Relaxed structures: BaSn2Te3

Films of BaSn2Te3 with (110) faces were cut to different thicknesses. Each has the bulk's composition, and bare surfaces. Indices refer to the conventional cell of the ordered crystal (Pmc21). The in-plane lattice was held at the bulk's, and all atoms relaxed.

The (110) surface of BaSn2Te3 (Pmc21), 4.1 Å film, relaxed in HSE06:
12
Lattice="8.1641 0 0 0 12.7018 0 0 0 16.5879" pbc="T T F"
Te 5.605 11.142 6.686
Sn 4.327 8.51 6.759
Te 2.679 1.551 7.086
Te 6.552 6.756 7.629
Sn 0.375 3.317 7.699
Ba 0.496 11.756 8.069
Ba 4.578 4.091 8.519
Sn 4.458 12.531 8.889
Te 2.47 9.092 8.959
Te 6.761 1.595 9.502
Sn 0.245 7.338 9.828
Te 1.523 4.706 9.902

The (110) surface of BaSn2Te3 (Pmc21), 4.1 Å film, relaxed in PBEsol:
12
Lattice="7.9881 0 0 0 12.4622 0 0 0 16.5879" pbc="T T F"
Te 5.499 10.946 6.596
Sn 4.244 8.322 6.766
Te 2.583 1.532 7.05
Te 6.496 6.59 7.565
Sn 0.311 3.31 7.758
Ba 0.468 11.539 8.103
Ba 4.462 4.01 8.485
Sn 4.305 12.239 8.83
Te 2.502 8.959 9.023
Te 6.577 1.555 9.538
Sn 0.25 7.227 9.822
Te 1.505 4.603 9.992

The (110) surface of BaSn2Te3 (Pmc21), 4.1 Å film, relaxed in r2SCAN:
12
Lattice="8.1739 0 0 0 12.76 0 0 0 16.5879" pbc="T T F"
Sn 4.31 8.56 6.769
Te 5.628 11.183 6.752
Te 2.674 1.539 7.063
Te 6.558 6.821 7.586
Sn 0.37 3.303 7.669
Ba 0.517 11.802 8.149
Ba 4.604 4.118 8.439
Sn 4.457 12.617 8.919
Te 2.471 9.1 9.002
Te 6.761 1.621 9.525
Te 1.541 4.737 9.836
Sn 0.223 7.36 9.819

The (110) surface of BaSn2Te3 (Pmc21), 8.2 Å film, relaxed in HSE06:
24
Lattice="8.1641 0 0 0 12.7018 0 0 0 20.6935" pbc="T T F"
Te 6.322 6.246 6.211
Ba 4.652 3.314 6.831
Sn 0.435 3.151 7.111
Te 2.255 0.763 7.303
Te 6.233 10.159 7.456
Sn 8.14 7.855 7.818
Te 2.164 5.156 8.119
Sn 4.724 7.808 8.081
Te 6.774 2.798 9.425
Ba 8.013 12.229 9.542
Sn 4.056 12.632 9.562
Te 2.627 10.172 10.272
Te 6.709 7.249 10.422
Sn 8.138 4.789 11.131
Ba 3.931 5.192 11.152
Te 2.692 1.921 11.268
Sn 0.642 9.613 12.612
Te 6.246 12.265 12.574
Sn 4.058 9.566 12.876
Te 2.151 7.262 13.238
Te 6.337 3.956 13.39
Sn 4.517 1.568 13.583
Ba 0.57 1.405 13.862
Te 2.24 11.175 14.482

The (110) surface of BaSn2Te3 (Pmc21), 8.2 Å film, relaxed in PBEsol:
24
Lattice="7.9881 0 0 0 12.4622 0 0 0 20.6935" pbc="T T F"
Te 6.341 6.168 6.399
Ba 4.495 3.382 6.9
Sn 0.305 3.275 7.187
Te 2.222 0.877 7.258
Te 5.956 10.099 7.629
Sn 0.06 7.863 8.046
Te 2.065 5.231 8.313
Sn 4.595 7.636 8.263
Te 6.514 2.776 9.504
Ba 7.956 12.118 9.481
Sn 4.1 12.356 9.463
Te 2.58 9.873 10.116
Te 6.574 7.219 10.578
Te 2.52 1.854 11.19
Sn 0.106 4.736 11.231
Ba 3.962 4.974 11.212
Sn 0.601 9.456 12.431
Te 6.059 11.861 12.381
Sn 4.054 9.229 12.648
Te 1.962 6.993 13.065
Te 6.216 3.753 13.436
Sn 4.299 1.355 13.506
Ba 0.501 1.248 13.794
Te 2.347 10.924 14.295

The (110) surface of BaSn2Te3 (Pmc21), 8.2 Å film, relaxed in r2SCAN:
24
Lattice="8.1739 0 0 0 12.76 0 0 0 20.6935" pbc="T T F"
Te 6.319 6.269 6.211
Ba 4.675 3.293 6.791
Sn 0.429 3.123 7.095
Te 2.248 0.73 7.293
Te 6.245 10.205 7.477
Sn 8.157 7.881 7.805
Te 2.167 5.144 8.062
Sn 4.734 7.842 8.089
Te 6.773 2.815 9.427
Ba 8.014 12.284 9.589
Sn 4.056 12.694 9.557
Te 2.646 10.216 10.274
Te 6.733 7.285 10.42
Sn 8.143 4.807 11.136
Ba 3.927 5.217 11.105
Te 2.686 1.926 11.267
Sn 0.647 9.659 12.605
Te 6.253 12.357 12.631
Sn 4.07 9.619 12.889
Te 2.158 7.295 13.216
Te 6.335 4.011 13.401
Sn 4.516 1.617 13.598
Ba 0.588 1.448 13.903
Te 2.232 11.231 14.483

The (110) surface of BaSn2Te3 (Pmc21), 12.3 Å film, relaxed in HSE06:
36
Lattice="8.1641 0 0 0 12.7018 0 0 0 24.7992" pbc="T T F"
Te 2.631 0.131 6.55
Te 6.533 5.809 6.791
Te 6.186 9.988 7.153
Ba 3.998 3.009 7.712
Sn 0.18 3.801 7.81
Sn 8.129 7.885 8.1
Sn 4.579 7.959 8.357
Sn 4.295 12.165 8.75
Ba 0.059 12.517 8.783
Te 2.143 5.568 9
Te 2.677 10.036 9.862
Te 6.674 2.902 10.008
Te 2.627 1.542 10.631
Te 6.64 7.436 10.758
Sn 0.32 5.327 11.74
Te 6.385 11.764 11.723
Ba 4.123 4.57 11.823
Sn 0.086 9.483 12.442
Sn 4.168 9.511 12.357
Ba 0.041 1.722 12.976
Sn 4.402 0.965 13.059
Te 2.303 7.229 13.076
Te 2.558 11.558 14.041
Te 6.709 4.75 14.168
Te 2.592 3.39 14.791
Te 6.759 8.958 14.938
Te 6.225 0.724 15.799
Ba 4.141 6.477 16.017
Sn 0.213 6.829 16.049
Sn 0.497 11.034 16.442
Sn 4.047 11.109 16.699
Sn 4.262 2.491 16.989
Ba 8.08 3.283 17.087
Te 2.104 9.006 17.646
Te 2.451 0.483 18.008
Te 6.713 6.161 18.249

The (110) surface of BaSn2Te3 (Pmc21), 12.3 Å film, relaxed in PBEsol:
36
Lattice="7.9881 0 0 0 12.4622 0 0 0 24.7992" pbc="T T F"
Te 2.585 0.164 6.549
Te 6.384 5.72 6.878
Te 5.988 9.837 7.202
Ba 3.939 2.984 7.751
Sn 0.19 3.692 7.904
Sn 0.007 7.809 8.223
Sn 4.468 7.739 8.463
Sn 4.225 11.945 8.777
Ba 0.068 12.287 8.767
Te 2.106 5.526 9.084
Te 2.539 9.844 9.917
Te 6.503 2.804 10.089
Te 2.532 1.602 10.603
Te 6.477 7.286 10.835
Te 6.216 11.539 11.648
Ba 4.046 4.537 11.831
Sn 0.329 5.128 11.792
Sn 0.2 9.338 12.436
Sn 4.194 9.298 12.363
Sn 4.323 1.045 13.007
Ba 0.052 1.637 12.968
Te 2.222 7.096 13.151
Te 2.483 11.349 13.964
Te 6.526 4.571 14.197
Te 2.509 3.37 14.711
Te 6.533 8.792 14.882
Te 6.1 0.647 15.716
Ba 4.062 6.349 16.032
Sn 0.231 6.691 16.022
Sn 0.474 10.896 16.336
Sn 4.001 10.826 16.576
Sn 4.184 2.482 16.895
Ba 7.934 3.19 17.048
Te 1.994 8.798 17.598
Te 2.39 0.453 17.921
Te 6.579 6.009 18.25

The (110) surface of BaSn2Te3 (Pmc21), 12.3 Å film, relaxed in r2SCAN:
36
Lattice="8.1739 0 0 0 12.76 0 0 0 24.7992" pbc="T T F"
Te 2.636 0.108 6.508
Te 6.531 5.831 6.777
Te 6.188 10.019 7.148
Ba 4.011 3.002 7.685
Sn 0.172 3.805 7.785
Sn 8.148 7.893 8.096
Sn 4.578 7.989 8.366
Sn 4.309 12.201 8.702
Ba 0.057 12.567 8.765
Te 2.149 5.575 8.973
Te 2.669 10.089 9.844
Te 6.688 2.911 9.998
Te 2.633 1.54 10.625
Te 6.649 7.446 10.756
Te 6.407 11.81 11.722
Ba 4.128 4.588 11.814
Sn 0.332 5.352 11.775
Sn 0.061 9.502 12.446
Sn 4.148 9.579 12.353
Sn 4.419 0.969 13.024
Ba 0.041 1.732 12.985
Te 2.32 7.271 13.078
Te 2.562 11.635 14.043
Te 6.72 4.78 14.174
Te 2.601 3.41 14.801
Te 6.756 8.992 14.955
Te 6.236 0.746 15.826
Ba 4.143 6.514 16.034
Sn 0.222 6.88 16.098
Sn 0.492 11.092 16.434
Sn 4.061 11.188 16.703
Sn 4.258 2.516 17.015
Ba 8.098 3.318 17.114
Te 2.101 9.062 17.651
Te 2.445 0.489 18.022
Te 6.723 6.213 18.291
